Crystal record: Ba2NiSi3 (Pmm2)

Ba2NiSi3 was derived from Sr2NiSi3 (Pmm2) by replacing Sr by Ba.

r2SCAN: meta-GGA DFT (our DFT code), gave the structure
HSE06: hybrid DFT (our DFT code), relaxed for itself

Computing times, on virtual CPUs of a shared AMD EPYC server
Method | k-points | One run
r2SCAN (our DFT code) | 10×9×6 | 2.5 min on 1 CPU
MS-PBEl (VASP) | 10×9×6 | not given
r2SCAN+rVV10 (our DFT code) | 10×9×6 | 90 s on 4 CPUs
HSE06 (our DFT code) | 8×7×5 | 89 s on 4 CPUs
One run is the wall time to compute the 6-atom cell from scratch, at fixed geometry with those k-points, plus any analysis of its bands, orbitals and charges, which differs between methods.

The properties listed below are for a state with no moment on Ni. The plasma energy is the unscreened one, from the bands' slopes on the Fermi surface, which was sampled on a fine grid of its own, and not on the k-mesh. It is not the plasmon's energy, which is shifted by transitions between bands. Among metals that have been measured, Drude fits to optical data mostly come within 10% of such values for simple and noble metals. They are up to about 40% lower for transition metals and their compounds, and lower still for strongly correlated ones. The mean over directions is a root mean square. The resistivity is only the part that phonons cause in a perfect, ordered crystal, by the Boltzmann equation with harmonic phonons and no thermal expansion. In tests, half of 74 compounds measured 1.1 to 2 times r2SCAN's value, or 1.2 to 2.1 times PBEsol's, in part from their defects. A quarter measured more, carbides often several times as much, and a few about a third less than was computed. With a mean free path under about 3 nm a real metal's resistivity begins to saturate. That is left out, and may be why PBEsol puts titanium's and vanadium's about 25% high. Vanadium's is 60% high in r2SCAN, which makes its coupling too strong. The mean over directions is the inverse of the mean conductivity, and is near a polycrystal's value. HSE06 tends to make a metal's bands too wide and its moments too large, so a GGA is often nearer to measurement.

Property | Method and value
Formation energy (eV/atom) | r2SCAN gives −0.475, HSE06 gives −0.438
Volume per atom (Å³) | r2SCAN gives 24.65, HSE06 gives 24.43
Resistivity from phonons at 300 K (mean over directions), in μΩ cm | r2SCAN gives 67.0
Drude plasma energy (mean over directions), in eV | r2SCAN gives 3.06

It has no band gap in r2SCAN, and the states at the Fermi level are mainly Si p and Ni d. It has none in HSE06 either. PBEsol in our DFT code disagrees on the resistivity from phonons at 300 K (mean over directions), giving 91.7 μΩ cm.

At 0 K, r2SCAN finds no imaginary vibration in a supercell of 108 atoms.

data_Ba2NiSi3
_symmetry_space_group_name_H-M 'Pmm2'
_symmetry_Int_Tables_number 25
_cell_length_a 3.997
_cell_length_b 5.098
_cell_length_c 7.257
_cell_angle_alpha 90
_cell_angle_beta 90
_cell_angle_gamma 90
loop_
_atom_site_label
_atom_site_fract_x
_atom_site_fract_y
_atom_site_fract_z
Si1 0 0.5 0.6494
Si2 0.5 0.5 0.1744
Si3 0.5 0.5 0.8386
Ni1 0 0.5 0.3299
Ba1 0 0 0.9981
Ba2 0.5 0 0.4927